Crystal record: ScPt2Zn3 (P6/mmm)

ScPt2Zn3 was modelled from ScPd2Zn3 (P6/mmm) by replacing Pd by Pt.

Structure relaxed by PBEsol in our DFT code. Relaxed separately: the hybrid HSE06 (our DFT code).

Computing times, on virtual CPUs of a shared AMD EPYC server
Method | k-points | One run
PBEsol (our DFT code) | 9×9×10 | 34 s on 1 CPU
r2SCAN (our DFT code) | 9×9×10 | 54 s on 1 CPU
TM (VASP) | 9×9×10 | not given
HSE06 (our DFT code) | 7×7×8 | 51 s on 4 CPUs
HSEsol (our DFT code) | 7×7×8 | 50 s on 4 CPUs
One run is the wall time to compute the 6-atom cell from scratch, at fixed geometry with those k-points, plus any analysis of its bands, orbitals and charges, which differs between methods.

The plasma energy is the unscreened one, from the bands' slopes on the Fermi surface, which was sampled on a fine grid of its own, and not on the k-mesh. It is not the plasmon's energy, which is shifted by transitions between bands. Among metals that have been measured, Drude fits to optical data mostly come within 10% of such values for simple and noble metals. They are up to about 40% lower for transition metals and their compounds, and lower still for strongly correlated ones. The mean over directions is a root mean square, and can be far from the value in any one direction: here the values in the basal plane and along c differ by a factor of up to 1.6. Spin-orbit coupling can matter with Pt: in tests on metals with 5d elements, it lowered the plasma energy by 5% typically and 17% at most. The resistivity is only the part that phonons cause in a perfect, ordered crystal, by the Boltzmann equation with harmonic phonons and no thermal expansion. In tests, half of 74 compounds measured 1.1 to 2 times r2SCAN's value, or 1.2 to 2.1 times PBEsol's, in part from their defects. A quarter measured more, carbides often several times as much, and a few about a third less than was computed. Spin-orbit coupling is left out, and can matter with Pt: in tests with Ta, W, Re, Ir and Pt, leaving it out put the resistivity 4 to 36% low. The mean over directions is the inverse of the mean conductivity, and is near a polycrystal's value. HSE06 tends to make a metal's bands too wide and its moments too large, so a GGA is often nearer to measurement.

The crystal is hexagonal, P6/mmm (No. 191), with a = 5.072 Å, c = 4.273 Å. Its sites are Sc 1a (0, 0, 0); Zn 3g (0, 1/2, 1/2); Pt 2c (1/3, 2/3, 0).

At 0 K, PBEsol finds no imaginary vibration in a supercell of 72 atoms, though the machine-learned potential PET-MAD-S 1.6 finds it unstable, with imaginary vibration at the zone centre (down to 28i cm⁻¹).

Property | Method and value
Formation energy (eV/atom) | PBEsol gives −0.662, HSE06 gives −0.779
Volume per atom (Å³) | PBEsol gives 15.87, HSE06 gives 16.34
Resistivity from phonons at 300 K (mean over directions), in μΩ cm | PBEsol gives 14.6
Drude plasma energy (mean over directions), in eV | PBEsol gives 6.16

It has no band gap in PBEsol. It has none in HSE06 or HSEsol either.